Relaxed structures: CsRbLi4Sb2

In CsRbLi4Sb2, a fraction x of the Sb atoms was replaced by Bi. Every composition used one cell of 8 atoms with 2 of these sites, and the atoms and the lattice relaxed.

CsRbLi4Sb2 (Pmm2), relaxed in AM05 (Quantum ESPRESSO):
{"group": "Pmm2", "cell": {"a": 4.794, "b": 7.429, "c": 6.879}, "sites": [["Cs", "1a", 0, 0, 0.0025], ["Li", "2g", 0, 0.1885, 0.5211], ["Li", "2h", 0.5, 0.3124, 0.6894], ["Rb", "1d", 0.5, 0.5, 0.2087], ["Sb", "1b", 0, 0.5, 0.7526], ["Sb", "1c", 0.5, 0, 0.4613]]}

CsRbLi4Sb2 (Pmm2), relaxed in LDA (SIESTA):
{"group": "Pmm2", "cell": {"a": 4.718, "b": 7.226, "c": 6.665}, "sites": [["Cs", "1a", 0, 0, 0.9968], ["Li", "2g", 0, 0.1926, 0.5127], ["Li", "2h", 0.5, 0.3088, 0.6976], ["Rb", "1d", 0.5, 0.5, 0.2141], ["Sb", "1b", 0, 0.5, 0.7621], ["Sb", "1c", 0.5, 0, 0.4524]]}

CsRbLi4BiSb (Pmm2), relaxed in PBEsol (VASP):
{"group": "Pmm2", "cell": {"a": 4.815, "b": 7.42, "c": 6.861}, "sites": [["Bi", "1b", 0, 0.5, 0.7612], ["Cs", "1a", 0, 0, 0.0028], ["Li", "2g", 0, 0.1873, 0.516], ["Li", "2h", 0.5, 0.3077, 0.69], ["Rb", "1d", 0.5, 0.5, 0.2121], ["Sb", "1c", 0.5, 0, 0.4578]]}

CsRbLi4BiSb (Pmm2), relaxed in r2SCAN (our DFT code):
{"group": "Pmm2", "cell": {"a": 4.851, "b": 7.537, "c": 6.959}, "sites": [["Bi", "1b", 0, 0.5, 0.7553], ["Cs", "1a", 0, 0, 0.0045], ["Li", "2g", 0, 0.1853, 0.5198], ["Li", "2h", 0.5, 0.3097, 0.6863], ["Rb", "1d", 0.5, 0.5, 0.21], ["Sb", "1c", 0.5, 0, 0.464]]}

CsRbLi4BiSb (Pmm2), relaxed in AM05 (Quantum ESPRESSO):
{"group": "Pmm2", "cell": {"a": 4.844, "b": 7.5, "c": 6.937}, "sites": [["Bi", "1b", 0, 0.5, 0.7585], ["Cs", "1a", 0, 0, 0.0036], ["Li", "2g", 0, 0.1857, 0.5185], ["Li", "2h", 0.5, 0.3086, 0.6872], ["Rb", "1d", 0.5, 0.5, 0.2116], ["Sb", "1c", 0.5, 0, 0.4607]]}

CsRbLi4BiSb (Pmm2), relaxed in LDA (SIESTA):
{"group": "Pmm2", "cell": {"a": 4.766, "b": 7.293, "c": 6.708}, "sites": [["Bi", "1b", 0, 0.5, 0.7683], ["Cs", "1a", 0, 0, 0.9979], ["Li", "2g", 0, 0.1901, 0.5101], ["Li", "2h", 0.5, 0.3051, 0.6956], ["Rb", "1d", 0.5, 0.5, 0.2169], ["Sb", "1c", 0.5, 0, 0.4515]]}

CsRbLi4Bi2 (Pmm2), relaxed in PBEsol (VASP):
{"group": "Pmm2", "cell": {"a": 4.867, "b": 7.45, "c": 6.934}, "sites": [["Bi", "1b", 0, 0.5, 0.7636], ["Bi", "1c", 0.5, 0, 0.4508], ["Cs", "1a", 0, 0, 0.0003], ["Li", "2g", 0, 0.1912, 0.5177], ["Li", "2h", 0.5, 0.3098, 0.6927], ["Rb", "1d", 0.5, 0.5, 0.2105]]}

CsRbLi4Bi2 (Pmm2), relaxed in r2SCAN (our DFT code):
{"group": "Pmm2", "cell": {"a": 4.905, "b": 7.574, "c": 7.033}, "sites": [["Bi", "1b", 0, 0.5, 0.7574], ["Bi", "1c", 0.5, 0, 0.4572], ["Cs", "1a", 0, 0, 0.0022], ["Li", "2g", 0, 0.1892, 0.5214], ["Li", "2h", 0.5, 0.3119, 0.6889], ["Rb", "1d", 0.5, 0.5, 0.2086]]}

CsRbLi4Bi2 (Pmm2), relaxed in AM05 (Quantum ESPRESSO):
{"group": "Pmm2", "cell": {"a": 4.901, "b": 7.543, "c": 7.016}, "sites": [["Bi", "1b", 0, 0.5, 0.7601], ["Bi", "1c", 0.5, 0, 0.4537], ["Cs", "1a", 0, 0, 0.001], ["Li", "2g", 0, 0.1898, 0.5204], ["Li", "2h", 0.5, 0.3111, 0.69], ["Rb", "1d", 0.5, 0.5, 0.2103]]}

CsRbLi4Bi2 (Pmm2), relaxed in LDA (SIESTA):
{"group": "Pmm2", "cell": {"a": 4.823, "b": 7.328, "c": 6.778}, "sites": [["Bi", "1b", 0, 0.5, 0.7708], ["Bi", "1c", 0.5, 0, 0.4438], ["Cs", "1a", 0, 0, 0.9953], ["Li", "2g", 0, 0.1942, 0.512], ["Li", "2h", 0.5, 0.3071, 0.6983], ["Rb", "1d", 0.5, 0.5, 0.2154]]}
